Relaxed structures: Sc3AsTe3

In Sc3AsTe3, one As atom in 4 was replaced by Se or Sb. All runs used one cell of 28 atoms, in which the atoms and the lattice relaxed.

Sc3AsTe3 (P21/m), relaxed in HSE06:
{"group": "P2_1/m", "cell": {"a": 8.19, "b": 4.028, "c": 11.428, "beta": 90.04}, "sites": [["As", "2e", 0.1207, 0.75, 0.8794], ["Sc", "2e", 0.1094, 0.75, 0.1218], ["Sc", "2e", 0.1291, 0.75, 0.6302], ["Sc", "2e", 0.3531, 0.25, 0.8694], ["Te", "2e", 0.1282, 0.75, 0.3716], ["Te", "2e", 0.3746, 0.25, 0.1249], ["Te", "2e", 0.3766, 0.25, 0.6274]]}

Se substituting for As in Sc3AsTe3 (P21/m), 1 in 4, relaxed in r2SCAN:
28
Lattice="0 -8.0785 0 8.1946 0 0.0218 -0.0292 4.0393 11.4624" pbc="T T T"
Te 3.059 -7.073 1.433
As 7.2 -7.072 1.403
Sc 0.889 -5.049 1.374
Te 3.059 -3.025 1.433
As 7.2 -3.026 1.403
Sc 5.298 -5.049 1.512
Sc 0.88 -1.01 1.468
Sc 5.297 -1.01 1.502
Te 1.04 -5.049 4.251
Te 5.094 -5.049 4.279
Sc 7.116 -3.027 4.255
Te 1.046 -1.01 4.282
Te 5.095 -1.01 4.292
Sc 7.116 1.007 4.255
Sc 1.046 -5.049 7.139
Te 3.069 -3.034 7.204
Te 7.131 -3.039 7.23
Sc 1.037 -1.01 7.244
Te 3.069 1.014 7.204
Te 7.131 1.019 7.23
Sc 2.9 -2.99 9.976
Te 5.099 -1.01 10.033
Sc 2.9 0.97 9.976
Te 5.104 3.029 10.04
Sc 7.249 -2.991 10.103
As 0.971 -1.01 10.072
Sc 7.249 0.971 10.103
Se 0.973 3.029 10.085

Se substituting for As in Sc3AsTe3 (P21/m), 1 in 4, relaxed in PBEsol:
28
Lattice="0 -7.9202 0 8.0543 0 0 -0.0587 3.9601 11.2385" pbc="T T T"
Sc 0.879 -4.95 1.342
As 7.072 -6.933 1.368
Sc 5.199 -4.95 1.439
As 7.072 -2.967 1.368
Sc 0.871 -0.99 1.409
Sc 5.197 -0.99 1.437
Te 3.016 -6.934 1.461
Te 3.016 -2.966 1.461
Sc 7.012 -2.968 4.139
Sc 7.012 0.988 4.139
Te 1.08 -4.95 4.187
Te 4.972 -4.95 4.208
Te 1.084 -0.99 4.209
Te 4.974 -0.99 4.226
Sc 0.981 -4.95 7.04
Te 3.021 -2.975 7.025
Te 3.021 0.995 7.025
Te 6.919 -2.977 7.051
Sc 0.975 -0.99 7.108
Te 6.919 0.997 7.051
Sc 2.822 -2.938 9.797
Te 4.974 -0.99 9.761
Sc 2.822 0.958 9.797
Te 4.977 2.97 9.77
Sc 7.096 -2.939 9.894
As 0.928 -0.99 9.865
Sc 7.096 0.959 9.894
Se 0.93 2.97 9.87

Se substituting for As in Sc3AsTe3 (P21/m), 1 in 4, relaxed in HSE06:
28
Lattice="0 -8.0531 0 8.1798 0 0.0162 -0.037 4.0266 11.4326" pbc="T T T"
Te 3.054 -7.052 1.428
As 7.19 -7.051 1.388
Sc 0.89 -5.033 1.372
Te 3.054 -3.014 1.428
As 7.19 -3.016 1.388
Sc 5.291 -5.033 1.498
Sc 0.881 -1.007 1.464
Sc 5.29 -1.007 1.491
Te 1.038 -5.033 4.237
Sc 7.103 -3.017 4.236
Sc 7.103 1.004 4.236
Te 5.083 -5.033 4.258
Te 1.044 -1.007 4.27
Te 5.085 -1.007 4.273
Sc 1.037 -5.033 7.124
Te 3.057 -3.025 7.188
Te 7.11 -3.03 7.209
Sc 1.028 -1.007 7.227
Te 3.057 1.012 7.188
Te 7.11 1.016 7.209
Sc 2.885 -2.98 9.952
Te 5.08 -1.007 10.001
Sc 2.885 0.967 9.952
Te 5.086 3.02 10.01
Sc 7.226 -2.981 10.069
As 0.959 -1.007 10.051
Sc 7.226 0.968 10.069
Se 0.961 3.02 10.066

Sb substituting for As in Sc3AsTe3 (P21/m), 1 in 4, relaxed in r2SCAN:
28
Lattice="0 -8.1407 0 8.2414 0 0.0216 -0.0299 4.0704 11.5218" pbc="T T T"
Te 3.083 -7.117 1.438
As 7.229 -7.117 1.424
Sc 0.887 -5.088 1.381
Te 3.083 -3.059 1.438
As 7.229 -3.059 1.424
Sc 5.315 -5.088 1.548
Sc 0.88 -1.018 1.513
Sc 5.323 -1.018 1.517
Te 1.026 -5.088 4.246
Te 5.133 -5.088 4.32
Sc 7.152 -3.053 4.284
Te 1.03 -1.018 4.325
Te 5.134 -1.018 4.297
Sc 7.152 1.018 4.284
Sc 1.065 -5.088 7.152
Te 3.082 -3.041 7.227
Te 3.082 1.005 7.227
Te 7.188 -3.055 7.25
Sc 1.047 -1.018 7.281
Te 7.188 1.02 7.25
Sc 2.952 -2.988 10.015
Sc 2.952 0.953 10.015
Sc 7.263 -2.995 10.147
As 0.971 -1.018 10.128
Te 5.133 -1.018 10.103
Sc 7.263 0.96 10.147
Sb 0.984 3.053 10.124
Te 5.134 3.053 10.102

Sb substituting for As in Sc3AsTe3 (P21/m), 1 in 4, relaxed in PBEsol:
28
Lattice="0 -7.9781 0 8.0971 0 -0.0058 -0.067 3.9891 11.2988" pbc="T T T"
Sc 0.875 -4.986 1.339
As 7.096 -6.976 1.382
As 7.096 -2.996 1.382
Sc 5.219 -0.997 1.448
Te 3.036 -6.977 1.461
Sc 5.214 -4.986 1.462
Te 3.036 -2.996 1.461
Sc 0.865 -0.997 1.472
Te 1.066 -4.986 4.172
Te 5.008 -4.986 4.241
Sc 7.039 -2.992 4.162
Te 5.007 -0.997 4.232
Sc 7.039 0.998 4.162
Te 1.068 -0.997 4.26
Sc 0.997 -4.986 7.017
Te 3.029 -2.981 7.05
Te 3.029 0.986 7.05
Te 6.971 -2.996 7.07
Te 6.971 1.001 7.07
Sc 0.98 -0.997 7.151
Sc 2.873 -2.926 9.845
Te 4.999 -0.997 9.817
Sc 2.873 0.931 9.845
Te 4.995 2.992 9.831
Sc 7.092 -2.933 9.945
As 0.923 -0.997 9.919
Sc 7.092 0.939 9.945
Sb 0.934 2.992 9.913

Sb substituting for As in Sc3AsTe3 (P21/m), 1 in 4, relaxed in HSE06:
28
Lattice="0 -8.1164 0 8.2365 0 0.0153 -0.0385 4.0582 11.4967" pbc="T T T"
Te 3.082 -7.095 1.428
As 7.227 -7.095 1.408
Sc 0.888 -5.073 1.382
Te 3.082 -3.051 1.428
As 7.227 -3.05 1.408
Sc 5.314 -5.073 1.546
Sc 0.881 -1.015 1.517
Sc 5.322 -1.015 1.508
Te 1.022 -5.073 4.235
Te 5.13 -5.073 4.307
Sc 7.145 -3.044 4.269
Te 1.027 -1.015 4.316
Te 5.13 -1.015 4.276
Sc 7.145 1.015 4.269
Sc 1.059 -5.073 7.141
Te 3.073 -3.03 7.213
Te 7.179 -3.047 7.23
Te 3.073 1.001 7.213
Te 7.179 1.017 7.23
Sc 1.039 -1.015 7.267
Sc 2.937 -2.982 9.988
Sc 2.937 0.952 9.988
Sc 7.25 -2.988 10.111
As 0.958 -1.015 10.111
Te 5.12 -1.015 10.082
Sc 7.25 0.959 10.111
Sb 0.972 3.044 10.11
Te 5.122 3.044 10.077
